Relaxed structures from a DFT study of interstitial Pt in SiO2 (P3221)

They can include metastable forms and reference structures, such as a clean host or a free molecule. Learned potentials proposed many of the starting structures, and made any amorphous part.

A periodic cell (O48PtSi24, charge +4), relaxed in r2SCAN:
73
Lattice="-4.9196 -8.521 0 -9.8392 0 0 0 0 -10.8317" pbc="T T T"
Si -13.328 -6.099 -10.758
Si -1.368 -2.236 -10.734
O -9.667 -1.729 -10.281
O -7.11 -6.032 -10.203
O -4.571 -1.785 -10.176
O -4.741 -7.025 -10.047
O -12.043 -5.91 -9.9
O -7.147 -2.295 -9.788
O -9.577 -6.8 -9.682
O -2.221 -2.503 -9.447
Si -6.146 -6.627 -9.079
Si -8.548 -2.177 -9.052
Si -10.928 -6.535 -8.858
Si -3.726 -2.222 -8.87
O -6.609 -8.047 -8.507
O -9.12 -3.577 -8.518
O -11.504 -7.924 -8.308
O -4.286 -3.584 -8.261
O -5.825 -5.575 -7.934
O -8.598 -1.031 -7.95
O -3.683 -1.063 -7.766
O -10.777 -5.432 -7.707
Si -7.559 -8.477 -7.239
Si -9.906 -4.181 -7.201
Si -7.591 -0.003 -7.194
Si -5.154 -4.329 -7.128
O -8.345 -7.171 -6.714
O -13.417 -7.36 -6.557
O -10.829 -3.026 -6.579
O -6.225 -3.313 -6.445
O -8.833 -4.678 -6.086
O -6.731 -0.753 -6.067
O -4.209 -4.882 -5.954
O -1.735 -0.544 -6.042
Si -8.374 -6.12 -5.488
Si -13.429 -6.251 -5.382
Si -6.199 -2.092 -5.362
Si -1.185 -1.922 -5.417
O -11.925 -5.952 -4.879
O -6.928 -6.026 -4.775
O -4.706 -1.862 -4.804
O -9.608 -1.593 -4.694
O -9.409 -6.61 -4.346
O -2.188 -2.508 -4.295
O -4.481 -6.802 -4.13
O -7.159 -2.383 -4.057
Si -10.894 -6.464 -3.772
Si -3.661 -2.339 -3.679
Si -5.981 -6.552 -3.589
Si -8.666 -2.174 -3.551
O -11.392 -7.935 -3.236
O -4.138 -3.709 -2.978
O -6.508 -7.962 -2.901
O -9.259 -3.451 -2.818
O -10.925 -5.508 -2.466
O -3.609 -1.194 -2.502
O -5.945 -5.523 -2.336
O -8.537 -0.944 -2.317
Si -12.11 -8.504 -1.972
Si -2.715 -0.035 -1.897
Si -10.086 -4.335 -1.76
Si -5.068 -4.282 -1.803
O -8.477 -7.441 -1.146
O -13.049 -7.319 -1.122
O -6.012 -3.165 -1.142
O -11.159 -3.383 -0.984
O -6.321 -0.607 -0.821
Pt -14.562 -8.511 -0.736
O -9.077 -4.914 -0.657
O -1.696 -0.787 -0.716
O -4.078 -4.817 -0.606
Si -8.575 -6.29 0
Si -5.994 -1.999 -0.04

A periodic cell (O48PtSi24, charge +2), relaxed in r2SCAN:
73
Lattice="-4.9196 -8.521 0 -9.8392 0 0 0 0 -10.8317" pbc="T T T"
Si -6.154 -2.357 -10.8
Pt -10.538 -8.224 -10.572
O -11.733 -6.48 -10.289
O -4.755 -1.59 -10.268
O -6.905 -5.953 -10.136
O -9.533 -1.873 -10.108
O -2.255 -2.354 -9.791
O -9.354 -6.826 -9.661
O -7.114 -2.713 -9.596
O -4.433 -6.598 -9.549
Si -3.638 -2.09 -9.06
Si -5.926 -6.441 -8.932
Si -10.761 -6.281 -8.912
Si -8.443 -2.033 -8.933
O -4.237 -3.456 -8.479
O -10.63 -4.788 -8.439
O -8.031 -0.59 -8.354
O -6.458 -7.841 -8.341
O -3.592 -0.906 -7.989
O -11.146 -7.298 -7.765
O -5.953 -5.309 -7.796
O -8.894 -2.994 -7.744
Si -7.521 -8.374 -7.237
Si -12.346 -8.223 -7.154
Si -5.066 -4.092 -7.222
Si -10.046 -3.943 -7.163
O -8.415 -7.167 -6.671
O -13.458 -7.194 -6.631
O -11.267 -3.061 -6.606
O -6.01 -2.947 -6.619
O -4.075 -4.664 -6.08
O -9.433 -4.885 -6.022
O -1.822 -0.549 -6.019
O -6.824 -0.567 -5.946
Si -8.744 -6.213 -5.408
Si -3.731 -6.109 -5.434
Si -1.366 -1.964 -5.405
Si -6.209 -1.946 -5.371
O -9.682 -1.885 -4.874
O -12.196 -5.986 -4.601
O -7.385 -5.86 -4.608
O -4.797 -1.672 -4.644
O -4.878 -6.668 -4.468
O -9.762 -6.931 -4.372
O -7.217 -2.601 -4.289
O -2.307 -2.438 -4.196
Si -6.26 -6.544 -3.678
Si -8.711 -2.44 -3.719
Si -11.137 -6.646 -3.585
Si -3.767 -2.255 -3.55
O -6.73 -8.01 -3.179
O -9.218 -3.829 -3.08
O -11.715 -8.048 -2.976
O -4.266 -3.696 -3.012
O -8.691 -1.359 -2.495
O -5.967 -5.647 -2.353
O -10.896 -5.674 -2.305
O -3.636 -1.216 -2.301
Si -7.741 -0.239 -1.905
Si -2.533 -0.106 -1.881
Si -4.947 -4.524 -1.827
Si -10.005 -4.423 -1.804
O -8.228 -7.428 -1.105
O -10.907 -3.305 -1.081
O -13.46 -7.723 -0.984
O -5.864 -3.538 -0.935
O -1.452 -0.717 -0.854
O -3.802 -5.125 -0.843
O -6.746 -1.024 -0.782
O -8.943 -4.929 -0.668
Si -13.343 -6.456 -0.007
Si -8.279 -6.236 -0.045
Si -10.936 -2.066 -0.049

A periodic cell (O48PtSi24), relaxed in r2SCAN:
73
Lattice="-4.9196 -8.521 0 -9.8392 0 0 0 0 -10.8317" pbc="T T T"
Si -1.196 -2.062 -10.807
O -6.994 -6.035 -10.253
O -11.887 -6.055 -10.241
O -4.612 -1.769 -10.216
O -9.543 -1.736 -10.117
Pt -14.316 -8.191 -9.821
O -7.073 -2.554 -9.774
O -9.448 -6.747 -9.633
O -2.168 -2.503 -9.609
O -4.483 -6.241 -9.345
Si -10.94 -6.558 -9.038
Si -6.107 -6.415 -8.955
Si -8.45 -2.352 -8.996
Si -3.656 -2.258 -9.007
O -9.082 -3.724 -8.472
O -11.427 -7.959 -8.384
O -4.199 -3.618 -8.354
O -6.735 -7.754 -8.283
O -10.927 -5.45 -7.851
O -3.6 -1.121 -7.865
O -6.217 -5.271 -7.809
O -8.293 -1.332 -7.754
Si -7.617 -8.505 -7.17
Si -9.988 -4.292 -7.246
Si -5.139 -4.241 -7.193
Si -7.453 -0.036 -7.214
O -13.354 -7.425 -6.618
O -10.89 -3.109 -6.625
O -8.584 -7.422 -6.484
O -6.024 -3.071 -6.536
O -9.01 -4.855 -6.093
O -4.19 -4.938 -6.084
O -1.717 -0.639 -6.062
O -6.526 -0.562 -5.998
Si -13.452 -6.306 -5.449
Si -8.513 -6.226 -5.405
Si -10.982 -2.01 -5.438
Si -6.053 -1.965 -5.367
O -11.997 -6.039 -4.793
O -7.025 -6.04 -4.817
O -4.57 -1.794 -4.769
O -9.524 -1.748 -4.8
O -4.605 -6.846 -4.293
O -2.114 -2.551 -4.263
O -9.48 -6.633 -4.192
O -7.065 -2.463 -4.21
Si -6.051 -6.571 -3.637
Si -10.98 -6.524 -3.629
Si -3.577 -2.331 -3.619
Si -8.543 -2.232 -3.609
O -11.379 -7.994 -3.089
O -6.613 -7.944 -2.995
O -4.084 -3.726 -2.999
O -9.09 -3.608 -2.969
O -5.979 -5.456 -2.471
O -8.478 -1.088 -2.464
O -10.948 -5.424 -2.44
O -3.537 -1.218 -2.447
Si -12.373 -8.485 -1.907
Si -9.969 -4.313 -1.812
Si -5.029 -4.322 -1.825
Si -2.617 -0.053 -1.83
O -13.15 -7.151 -1.458
O -5.952 -3.132 -1.234
O -8.458 -7.449 -1.145
O -10.882 -3.212 -1.067
O -8.981 -4.931 -0.698
O -1.688 -0.715 -0.682
O -6.583 -0.625 -0.706
O -4.131 -4.92 -0.634
Si -6.048 -2.012 -0.08
Si -13.37 -6.32 -0.04
Si -8.475 -6.297 -0.011

A periodic cell (O48PtSi24, charge -2), relaxed in r2SCAN:
73
Lattice="-4.9196 -8.521 0 -9.8392 0 0 0 0 -10.8317" pbc="T T T"
Si -8.387 -6.304 -10.723
O -11.834 -5.968 -10.264
O -4.737 -1.686 -10.214
O -6.944 -5.978 -10.118
O -9.794 -2.224 -10.143
O -7.196 -2.461 -9.805
O -2.445 -2.859 -9.708
O -9.428 -6.742 -9.566
O -4.247 -5.867 -9.233
Si -10.954 -6.495 -9.056
Si -5.756 -6.436 -9.063
Si -8.606 -2.331 -9.056
Si -3.775 -2.225 -9.037
O -11.507 -7.873 -8.396
O -6.223 -7.881 -8.394
O -8.9 -3.678 -8.212
O -4.516 -3.289 -8.119
O -3.345 -0.986 -8.107
O -8.563 -1.098 -8.009
O -10.886 -5.397 -7.852
O -6.156 -5.44 -7.749
Si -7.315 -8.444 -7.366
Si -7.574 -0.021 -7.314
Si -9.953 -4.295 -7.153
Si -5.249 -4.299 -7.105
O -8.248 -7.275 -6.774
O -10.897 -3.12 -6.569
O -13.381 -7.443 -6.542
O -6.259 -3.374 -6.236
O -6.653 -0.773 -6.221
O -4.125 -4.903 -6.091
O -1.655 -0.624 -6.104
O -9.133 -4.942 -5.926
Si -8.566 -6.386 -5.473
Si -3.65 -6.287 -5.415
Si -1.16 -1.99 -5.42
Si -6.179 -2.037 -5.349
O -4.654 -1.789 -4.874
O -12.061 -6.042 -4.714
O -9.563 -1.756 -4.739
O -9.691 -7.171 -4.638
O -7.256 -6.127 -4.58
O -4.733 -6.78 -4.321
O -2.2 -2.461 -4.277
O -7.108 -2.285 -4.066
Si -10.975 -6.754 -3.725
Si -3.681 -2.241 -3.668
Si -6.114 -6.563 -3.526
Si -8.589 -2.073 -3.477
O -11.524 -8.108 -3.089
O -4.192 -3.615 -3.014
O -6.553 -7.977 -2.87
O -9.031 -3.448 -2.776
O -10.401 -5.632 -2.723
O -3.642 -1.08 -2.546
O -6.006 -5.39 -2.429
O -8.657 -0.869 -2.426
Si -9.876 -4.432 -1.828
Si -5.085 -4.216 -1.786
Si -2.603 -0.122 -1.762
Si -12.59 -8.223 -1.748
O -12.752 -6.601 -1.626
O -6.056 -3.021 -1.259
O -11.086 -3.581 -1.162
O -8.335 -7.513 -0.973
O -1.816 -1.073 -0.713
O -6.65 -0.49 -0.697
O -8.921 -4.978 -0.647
O -4.167 -4.707 -0.588
Pt -4.73 -8.091 -0.096
Si -6.174 -1.893 -0.103
Si -13.411 -6.193 -0.021
Si -11.222 -2.467 -0.013

A periodic cell (O48PtSi24, charge -4), relaxed in r2SCAN:
73
Lattice="-4.9196 -8.521 0 -9.8392 0 0 0 0 -10.8317" pbc="T T T"
Si -13.398 -6.396 -10.754
Si -1.221 -1.977 -10.82
O -7.16 -6.322 -10.245
O -9.571 -1.705 -10.245
O -11.93 -6.322 -10.106
Pt -4.711 -0.009 -9.877
O -6.998 -2.084 -9.75
O -4.649 -6.827 -9.621
O -2.227 -2.264 -9.617
Si -8.473 -2.099 -9.11
Si -6.143 -6.581 -9.043
Si -3.725 -1.889 -8.997
Si -10.814 -6.479 -8.846
O -4.384 -3.373 -8.592
O -9.301 -5.878 -8.462
O -8.881 -3.474 -8.423
O -6.54 -7.89 -8.183
O -6.069 -5.324 -8.013
O -8.513 -0.909 -7.987
O -11.357 -7.726 -7.874
O -11.378 -5.137 -7.949
Si -9.892 -4.476 -7.531
O -3.305 -1.341 -7.456
Si -5.166 -4.121 -7.426
Si -12.539 -8.442 -7.1
Si -2.435 -0.081 -6.986
O -10.677 -3.148 -6.757
O -6.165 -3.121 -6.622
O -13.52 -7.309 -6.499
O -4.135 -4.708 -6.321
O -8.257 -7.521 -6.214
O -9.098 -4.967 -6.114
O -6.957 -0.745 -5.866
O -1.371 -0.678 -5.919
Si -3.65 -6.019 -5.537
Si -10.937 -2.23 -5.514
Si -6.247 -2.104 -5.373
Si -8.558 -6.23 -5.31
O -12.024 -5.792 -4.893
O -4.776 -1.803 -4.809
O -2.325 -2.75 -4.573
O -9.62 -2.154 -4.595
O -7.216 -5.829 -4.504
O -4.655 -6.348 -4.347
O -9.684 -6.728 -4.246
O -7.122 -2.728 -4.162
Si -3.646 -2.31 -3.752
Si -11.155 -6.422 -3.68
Si -6.018 -6.282 -3.494
Si -8.562 -2.506 -3.46
O -11.883 -7.773 -3.193
O -6.268 -7.82 -3.038
O -4.208 -3.546 -2.922
O -3.295 -1.014 -2.876
O -9.015 -3.836 -2.688
O -8.561 -1.225 -2.485
O -11.068 -5.408 -2.431
O -5.853 -5.305 -2.28
Si -7.361 -8.467 -2.036
Si -7.579 -0.069 -1.929
O -8.287 -7.254 -1.553
Si -10.066 -4.43 -1.605
Si -5.01 -4.016 -1.5
O -6.358 -0.751 -1.186
O -13.378 -7.603 -1.025
O -6.473 -3.332 -1.041
O -10.969 -3.229 -1.02
O -1.643 -0.674 -0.839
O -4.022 -5.051 -0.629
O -4.37 -2.625 -0.582
O -9.307 -5.2 -0.441
Si -5.864 -1.987 -0.176
Si -8.674 -6.688 -0.011

A periodic cell (O48PtSi24, charge -3, atomic moments summing to 0.7 μB), relaxed in r2SCAN:
73
Lattice="-4.9196 -8.521 0 -9.8392 0 0 0 0 -10.8317" pbc="T T T"
Si -13.408 -6.387 -10.757
O -9.52 -1.701 -10.266
O -7.149 -6.378 -10.225
O -11.929 -6.334 -10.086
O -6.96 -2.096 -9.763
Pt -4.8 -0.032 -9.844
O -4.625 -6.84 -9.612
O -2.186 -2.213 -9.623
Si -8.45 -2.116 -9.121
Si -6.11 -6.569 -9.025
Si -3.647 -1.813 -8.977
Si -11.001 -6.384 -8.723
O -9.447 -5.916 -8.564
O -4.378 -3.253 -8.585
O -8.864 -3.519 -8.485
O -6.477 -7.853 -8.125
O -6.049 -5.251 -8.084
O -8.49 -0.958 -7.975
O -11.422 -7.712 -7.864
O -11.45 -5.059 -7.843
Si -9.896 -4.438 -7.538
Si -5.161 -4.06 -7.451
O -3.241 -1.299 -7.446
Si -12.579 -8.463 -7.061
Si -2.371 -0.053 -6.937
O -10.6 -3.078 -6.794
O -6.187 -3.108 -6.625
O -13.563 -7.319 -6.495
O -4.13 -4.693 -6.376
O -8.217 -7.502 -6.192
O -9.089 -4.986 -6.176
O -1.334 -0.674 -5.865
O -6.967 -0.743 -5.836
Si -3.667 -5.997 -5.566
Si -10.925 -2.24 -5.503
Si -6.264 -2.114 -5.356
Si -8.557 -6.211 -5.303
O -12.038 -5.789 -4.924
O -4.789 -1.829 -4.798
O -2.348 -2.795 -4.63
O -7.243 -5.784 -4.462
O -9.644 -2.229 -4.542
O -4.68 -6.273 -4.375
O -9.699 -6.703 -4.258
O -7.135 -2.742 -4.147
Si -3.639 -2.34 -3.768
Si -11.176 -6.414 -3.706
Si -6.02 -6.262 -3.493
Si -8.563 -2.539 -3.418
O -11.901 -7.775 -3.234
O -6.237 -7.821 -3.092
O -4.184 -3.545 -2.88
O -3.242 -1.049 -2.906
O -8.997 -3.869 -2.63
O -8.578 -1.229 -2.474
O -11.096 -5.418 -2.439
O -5.809 -5.351 -2.229
Si -7.293 -8.51 -2.084
Si -7.613 -0.042 -1.967
O -8.231 -7.327 -1.554
Si -10.059 -4.503 -1.585
Si -5.01 -4.024 -1.497
O -6.509 -3.317 -1.161
O -6.401 -0.702 -1.175
O -13.381 -7.548 -1.062
O -10.939 -3.311 -0.947
O -1.569 -0.719 -0.895
O -4.018 -5.008 -0.572
O -9.321 -5.349 -0.453
O -4.449 -2.592 -0.498
Si -5.966 -2.005 -0.271
Si -8.612 -6.791 -0.031
Si -1.168 -1.996 -0.004

A periodic cell (O48PtSi24, charge -1, atomic moments summing to 0.8 μB), relaxed in r2SCAN:
73
Lattice="-4.9196 -8.521 0 -9.8392 0 0 0 0 -10.8317" pbc="T T T"
Si -8.427 -6.281 -10.757
Si -1.381 -2.328 -10.809
Pt -14.421 -8.156 -10.549
O -11.865 -5.96 -10.236
O -4.735 -1.691 -10.167
O -6.975 -6.001 -10.13
O -9.798 -2.034 -10.089
O -7.213 -2.452 -9.832
O -2.408 -2.772 -9.664
O -9.451 -6.756 -9.6
O -4.345 -6.186 -9.225
Si -10.956 -6.512 -9.042
Si -5.931 -6.495 -8.976
Si -8.594 -2.32 -9.034
Si -3.793 -2.28 -8.996
O -11.506 -7.902 -8.414
O -6.428 -7.945 -8.384
O -8.959 -3.711 -8.313
O -4.486 -3.506 -8.249
O -8.482 -1.18 -7.893
O -3.49 -1.115 -7.928
O -10.877 -5.439 -7.817
O -6.201 -5.476 -7.695
Si -7.514 -0.038 -7.272
Si -2.522 -0.006 -7.282
Si -9.937 -4.304 -7.173
Si -5.246 -4.335 -7.097
O -8.336 -7.319 -6.72
O -10.865 -3.131 -6.559
O -13.347 -7.46 -6.533
O -6.214 -3.316 -6.303
O -6.541 -0.711 -6.169
O -4.134 -4.936 -6.073
O -1.683 -0.647 -6.054
O -9.017 -4.889 -5.982
Si -8.435 -6.307 -5.477
Si -13.416 -6.299 -5.412
Si -10.968 -2.009 -5.4
Si -6.112 -2.025 -5.348
O -4.585 -1.857 -4.855
O -11.947 -6.035 -4.793
O -7.034 -6.095 -4.718
O -9.524 -1.735 -4.745
O -9.473 -6.971 -4.453
O -4.577 -6.8 -4.244
O -2.126 -2.51 -4.232
O -7.063 -2.293 -4.077
Si -10.871 -6.638 -3.734
Si -6.011 -6.561 -3.552
Si -3.611 -2.274 -3.639
Si -8.549 -2.072 -3.498
O -11.347 -8.061 -3.161
O -6.508 -7.942 -2.869
O -4.09 -3.635 -2.935
O -9.016 -3.427 -2.775
O -10.571 -5.516 -2.626
O -3.609 -1.063 -2.57
O -5.957 -5.395 -2.44
O -8.559 -0.846 -2.447
Si -12.371 -8.292 -1.9
Si -9.897 -4.344 -1.79
Si -5.041 -4.243 -1.764
Si -2.611 -0.066 -1.794
O -12.824 -6.772 -1.615
O -6.003 -3.049 -1.233
O -8.372 -7.428 -1.07
O -11.054 -3.442 -1.115
O -1.849 -0.956 -0.679
O -6.58 -0.515 -0.74
O -8.943 -4.917 -0.622
O -4.171 -4.799 -0.543
Si -13.374 -6.258 -0.055
Si -6.143 -1.918 -0.091

A periodic cell (O48PtSi24, charge +1, atomic moments summing to 0.9 μB), relaxed in r2SCAN:
73
Lattice="-4.9196 -8.521 0 -9.8392 0 0 0 0 -10.8317" pbc="T T T"
O -7.062 -5.957 -10.256
O -11.905 -5.952 -10.176
O -9.494 -2.047 -10.198
O -4.565 -1.756 -10.221
Pt -14.283 -8.52 -9.915
O -6.981 -2.593 -9.695
O -9.484 -6.767 -9.638
O -4.582 -6.47 -9.647
O -2.14 -2.582 -9.625
Si -10.942 -6.529 -8.995
Si -6.131 -6.341 -9.013
Si -8.405 -2.457 -8.987
Si -3.6 -2.236 -9.014
O -11.512 -7.921 -8.403
O -6.576 -7.743 -8.358
O -8.933 -3.81 -8.33
O -4.146 -3.577 -8.322
O -6.098 -5.237 -7.865
O -8.407 -1.26 -7.871
O -3.491 -1.065 -7.915
O -10.897 -5.44 -7.805
Si -7.501 -8.455 -7.223
Si -9.955 -4.303 -7.159
Si -5.092 -4.186 -7.166
Si -7.532 -0.018 -7.238
O -13.454 -7.408 -6.669
O -8.457 -7.341 -6.57
O -10.841 -3.067 -6.631
O -6.025 -3.056 -6.51
O -4.175 -4.91 -6.057
O -1.622 -0.574 -6.096
O -6.627 -0.566 -6.026
O -9.086 -4.88 -5.931
Si -13.475 -6.31 -5.465
Si -10.945 -1.961 -5.451
Si -8.526 -6.279 -5.355
Si -6.075 -1.925 -5.357
O -11.986 -6.12 -4.871
O -9.503 -1.716 -4.771
O -4.589 -1.669 -4.794
O -7.067 -6.046 -4.715
O -4.599 -6.82 -4.271
O -2.13 -2.482 -4.315
O -9.526 -6.851 -4.224
O -7.05 -2.407 -4.162
Si -11.013 -6.587 -3.668
Si -3.587 -2.255 -3.67
Si -6.036 -6.566 -3.585
Si -8.543 -2.225 -3.575
O -4.148 -3.658 -3.104
O -11.564 -7.939 -2.985
O -9.074 -3.631 -2.986
O -6.549 -7.95 -2.93
O -10.967 -5.441 -2.53
O -5.924 -5.454 -2.412
O -3.517 -1.206 -2.443
O -8.534 -1.129 -2.369
Si -10.01 -4.329 -1.875
Si -5.028 -4.227 -1.881
Si -12.465 -8.515 -1.786
Si -2.583 -0.07 -1.799
O -10.989 -3.246 -1.189
O -5.961 -3.082 -1.236
O -8.431 -7.465 -1.123
O -13.357 -7.292 -1.137
O -9.084 -4.952 -0.711
O -4.014 -4.731 -0.706
O -1.653 -0.757 -0.65
O -6.603 -0.614 -0.625
Si -8.529 -6.293 -0.023
Si -13.336 -6.08 -0.037
Si -11.037 -2.168 -0.018
Si -6.019 -2.003 -0.038

A periodic cell (O48PtSi24, charge +3, atomic moments summing to 0.9 μB), relaxed in r2SCAN:
73
Lattice="-4.9196 -8.521 0 -9.8392 0 0 0 0 -10.8317" pbc="T T T"
Si -13.316 -6.087 -10.76
Si -1.318 -2.217 -10.732
O -9.626 -1.766 -10.284
O -7.127 -6.026 -10.196
O -4.57 -1.814 -10.187
O -4.746 -6.987 -10.053
O -12.057 -5.871 -9.867
O -7.125 -2.349 -9.755
O -9.599 -6.787 -9.687
O -2.202 -2.488 -9.461
Si -6.141 -6.61 -9.083
Si -8.553 -2.216 -9.055
Si -3.705 -2.227 -8.887
Si -10.941 -6.523 -8.846
O -6.599 -8.027 -8.501
O -9.096 -3.609 -8.484
O -11.514 -7.921 -8.316
O -4.247 -3.585 -8.251
O -8.587 -1.056 -7.955
O -5.822 -5.553 -7.942
O -3.676 -1.05 -7.798
O -10.773 -5.443 -7.677
Si -7.557 -8.471 -7.244
Si -9.894 -4.189 -7.178
Si -7.597 -0.014 -7.203
Si -5.141 -4.317 -7.128
O -8.347 -7.174 -6.71
O -13.43 -7.37 -6.573
O -10.832 -3.032 -6.576
O -6.212 -3.299 -6.462
O -6.73 -0.742 -6.068
O -4.212 -4.898 -5.954
O -8.849 -4.687 -6.043
O -1.742 -0.552 -6.05
Si -8.386 -6.129 -5.479
Si -13.438 -6.272 -5.389
Si -6.199 -2.087 -5.375
Si -1.19 -1.927 -5.423
O -11.936 -5.988 -4.869
O -6.934 -6.028 -4.774
O -4.708 -1.858 -4.811
O -9.615 -1.589 -4.699
O -9.409 -6.642 -4.335
O -2.195 -2.503 -4.295
O -4.497 -6.826 -4.141
O -7.161 -2.382 -4.072
Si -10.892 -6.476 -3.764
Si -3.669 -2.335 -3.681
Si -5.992 -6.567 -3.594
Si -8.659 -2.148 -3.555
O -11.37 -7.937 -3.196
O -4.148 -3.711 -2.991
O -6.544 -7.966 -2.914
O -9.25 -3.425 -2.812
O -10.919 -5.484 -2.484
O -3.625 -1.201 -2.496
O -5.936 -5.538 -2.339
O -8.542 -0.908 -2.344
Si -12.117 -8.495 -1.939
Si -2.726 -0.049 -1.887
Si -10.085 -4.314 -1.766
Si -5.066 -4.289 -1.81
O -8.484 -7.45 -1.132
O -13.004 -7.283 -1.112
O -6.023 -3.185 -1.146
O -11.157 -3.368 -0.991
Pt -14.606 -8.416 -0.803
O -6.348 -0.639 -0.797
O -9.077 -4.914 -0.671
O -1.69 -0.776 -0.715
O -4.068 -4.805 -0.614
Si -8.588 -6.287 0
Si -6.005 -2.03 -0.029

A periodic cell (O48PtSi24, charge +3, atomic moments summing to 0.9 μB), relaxed in r2SCAN:
73
Lattice="-4.9196 -8.521 0 -9.8392 0 0 0 0 -10.8317" pbc="T T T"
Si -6.029 -2.071 -10.808
Si -3.815 -6.564 -10.673
Si -10.873 -1.951 -10.711
O -4.485 -2.035 -10.334
O -12.208 -5.809 -10.24
O -7.055 -6.045 -10.085
O -9.402 -1.78 -10.145
O -9.677 -6.486 -9.832
O -2.078 -2.571 -9.643
O -6.962 -2.508 -9.579
O -4.702 -6.941 -9.443
Si -11.053 -6.338 -9.05
Si -3.587 -2.38 -9.02
Si -8.417 -2.262 -8.927
Si -6.18 -6.581 -8.832
O -11.617 -7.748 -8.538
O -4.072 -3.794 -8.417
O -8.991 -3.628 -8.306
O -6.775 -7.937 -8.237
O -11.015 -5.24 -7.9
O -3.672 -1.23 -7.906
O -8.363 -1.106 -7.81
O -6.027 -5.431 -7.736
Si -12.352 -8.441 -7.239
Si -5.043 -4.272 -7.195
Si -10.007 -4.188 -7.18
Si -2.86 -0.056 -7.145
O -5.921 -3.032 -6.674
O -8.797 -7.451 -6.584
O -13.262 -7.307 -6.554
O -10.905 -3.002 -6.571
O -6.384 -0.512 -6.141
O -9.165 -4.909 -6.012
O -4.143 -4.824 -5.972
O -2.024 -0.653 -5.901
Si -6.054 -1.959 -5.486
Si -8.655 -6.318 -5.432
Si -13.424 -6.216 -5.387
Si -1.252 -1.958 -5.362
O -7.114 -6.246 -4.964
O -12.007 -5.916 -4.66
O -9.672 -1.535 -4.725
O -4.7 -1.961 -4.579
O -7.203 -2.419 -4.461
O -4.6 -6.787 -4.263
O -2.15 -2.634 -4.17
O -9.536 -6.705 -4.109
Si -6.113 -6.603 -3.768
Si -8.59 -2.167 -3.722
Si -11.025 -6.513 -3.551
Si -3.562 -2.272 -3.518
O -9.133 -3.598 -3.163
O -6.54 -7.891 -2.912
O -11.598 -7.84 -2.874
O -6.163 -5.295 -2.766
O -3.929 -3.671 -2.556
O -8.406 -1.254 -2.402
O -3.482 -1.152 -2.383
O -10.914 -5.367 -2.31
Si -9.763 -4.254 -1.882
Si -5.338 -4.334 -1.858
Si -2.543 0.001 -1.758
Si -7.493 -0.118 -1.743
O -6.166 -3.199 -1.158
O -8.404 -7.413 -1.079
O -13.424 -7.638 -0.96
Pt -2.679 -4.355 -0.979
O -10.82 -3.22 -1.046
O -8.736 -4.831 -0.821
O -4.447 -5.219 -0.697
O -6.462 -0.678 -0.642
O -1.574 -0.654 -0.626
Si -8.459 -6.216 -0.012

A periodic cell (O48PtSi24, charge +3, atomic moments summing to 0.9 μB), relaxed in r2SCAN:
73
Lattice="-4.9196 -8.521 0 -9.8392 0 0 0 0 -10.8317" pbc="T T T"
Si -8.403 -6.248 -10.687
Si -6.128 -1.982 -10.72
O -11.848 -5.99 -10.312
O -9.63 -1.808 -10.319
O -6.918 -6.065 -10.122
O -4.641 -1.819 -10.144
O -2.217 -2.675 -9.676
O -9.432 -6.698 -9.551
O -4.475 -6.664 -9.633
O -7.176 -2.374 -9.573
Si -10.941 -6.469 -9.034
Si -3.643 -2.331 -8.978
Si -8.666 -2.103 -9.019
Si -5.942 -6.597 -8.945
O -11.514 -7.856 -8.455
O -6.44 -8.034 -8.4
O -4.197 -3.692 -8.32
O -9.207 -3.431 -8.307
O -8.656 -0.864 -7.966
O -10.984 -5.341 -7.885
O -3.489 -1.179 -7.869
O -5.915 -5.574 -7.698
Si -12.476 -8.405 -7.287
Si -2.559 -0.019 -7.257
Si -10.091 -4.187 -7.206
Si -5.133 -4.278 -7.149
O -8.38 -7.305 -6.745
O -6.185 -3.175 -6.633
O -13.117 -7.132 -6.504
O -11.098 -3.166 -6.451
O -9.098 -4.824 -6.096
O -6.713 -0.64 -6.145
O -1.754 -0.599 -5.962
O -4.218 -4.731 -5.862
Si -8.572 -6.24 -5.564
Si -6.192 -2.013 -5.526
Si -1.218 -1.987 -5.365
Si -3.727 -6.158 -5.335
O -4.682 -1.779 -4.964
O -7.248 -6.021 -4.683
O -9.596 -1.825 -4.727
O -9.727 -6.867 -4.571
O -4.76 -6.845 -4.324
O -12.24 -5.777 -4.283
O -7.065 -2.442 -4.234
O -2.248 -2.433 -4.12
Si -3.778 -2.017 -3.697
Si -10.952 -6.686 -3.623
Si -6.18 -6.555 -3.615
Si -8.527 -2.245 -3.606
O -11.533 -8.003 -2.99
O -6.629 -7.916 -2.903
O -8.953 -3.664 -2.926
O -4.204 -3.444 -2.868
Pt -12.274 -4.413 -2.644
O -3.833 -0.874 -2.592
O -5.996 -5.387 -2.491
O -10.634 -5.543 -2.394
O -8.523 -1.168 -2.408
Si -7.657 -8.484 -1.806
Si -7.554 -0.057 -1.777
Si -9.704 -4.294 -1.691
Si -5.206 -4.246 -1.735
O -13.357 -7.367 -1.184
O -11 -3.346 -1.195
O -8.454 -7.284 -1.097
O -6.117 -3.194 -1
O -3.967 -4.872 -0.824
O -1.927 -0.858 -0.749
O -6.575 -0.636 -0.648
O -8.859 -4.802 -0.473
Si -13.34 -6.27 -0.003
Si -1.279 -2.105 -0.003
